Computed properties of Ca3NbSn2O9 (P-3m1)

This crystal was built from Ba3PbSn2O9 (P-3m1) by replacing Pb by Nb, then replacing Ba by Ca.

Our DFT code relaxed the cell in r2SCAN, with our DFT code's soft PAW datasets, plane waves to 500 eV, Gaussian smearing of 0.1 eV. A copy was also relaxed with the hybrid HSE06 (our DFT code), the machine-learned potential MACE-MPA-0 and the hybrid HISS (our DFT code).

Computing times, on virtual CPUs of a shared AMD EPYC server
Method | k-points | One run
r2SCAN (our DFT code) | 7×7×5 | 50 s on 1 CPU
r2SCAN-L (VASP) | 7×7×5 | not given
r2SCAN (our DFT code, second run) | 7×7×5 | 51 s on 2 CPUs
HISS (our DFT code) | 7×7×5 | 43 s on 8 CPUs
HSE06 (our DFT code) | 7×7×5 | 43 s on 8 CPUs
MACE-MPA-0 | n/a | under 1 s on 1 CPU
PBEsol+DMFT (w2dynamics) | 8×8×6 | not given
One run is the wall time to compute the 15-atom cell from scratch, at fixed geometry with those k-points, plus any analysis of its bands, orbitals and charges, which differs between methods. DMFT's k-points and times are for primitive cells, which can have fewer atoms, and one run covers its bands and all the iterations of its loop.

A machine-learned potential finds that this structure, once disturbed, distorts and gains at least 125 meV per atom. HSE06 tends to make a metal's bands too wide and its moments too large, so a GGA is often nearer to measurement. HISS tends to make a metal's bands too wide and its moments too large, so a GGA is often nearer to measurement. HISS is a doubly range-separated hybrid on PBE, with exact exchange only at middle range. The density of states is a broadened average over interpolated bands, and can be 20% or more from the value at the Fermi level itself. A review of the runs doubts the band gap from r2SCAN (our DFT code), r2SCAN-L (VASP), r2SCAN (our DFT code, second run), HISS (our DFT code) and HSE06 (our DFT code), as a missing or small moment may come from starting with too little spin, or none. A review of the runs doubts the band gap, density of states and highest phonon at Γ from HISS (our DFT code) and HSE06 (our DFT code), as the run may have ended in a false, metastable or unconverged electronic or spin state.

Property | r2SCAN | HSE06 | MACE-MPA-0 | HISS
Formation energy (eV/atom) | −2.484 | −2.281 | −2.418 | n/a
Volume per atom (Å³) | 13.01 | 12.94 | 13.52 | 12.76
Density of states within 0.4 eV of E_F (states/eV per atom) | 0.38 | 0.20 | n/a | 0.16
Highest phonon at Γ (cm⁻¹) | 857 | 866 | 718 | 905

It has no band gap in r2SCAN, and the states at the Fermi level are mainly Nb d. It has none in HISS or HSE06 either. Dynamical mean-field theory (PBEsol+DMFT in w2dynamics; U = 3.1 eV and J = 0.48 eV on Nb d; a static U of 8 eV on O p) describes the paramagnet at 600 K. Such results depend on U and J, and a gap is typically 0.6 eV off. The paramagnet is an insulator, whose states are 74% Nb d just below the gap and 74% just above. It has a gap of about 0.3 eV and unscreened d moments of up to 0.8 μB.

At 0 K, r2SCAN finds it unstable, with imaginary vibration at the zone centre (down to 199i cm⁻¹).

data_Ca3NbSn2O9
_symmetry_space_group_name_H-M 'P-3m1'
_symmetry_Int_Tables_number 164
_cell_length_a 5.702
_cell_length_b 5.702
_cell_length_c 6.93
_cell_angle_alpha 90
_cell_angle_beta 90
_cell_angle_gamma 120
loop_
_atom_site_label
_atom_site_fract_x
_atom_site_fract_y
_atom_site_fract_z
O1 0 0.5 0
O2 0.3389 0.1695 0.3402
Sn1 0.6667 0.3333 0.164
Ca1 0 0 0
Ca2 0.3333 0.6667 0.3539
Nb1 0 0 0.5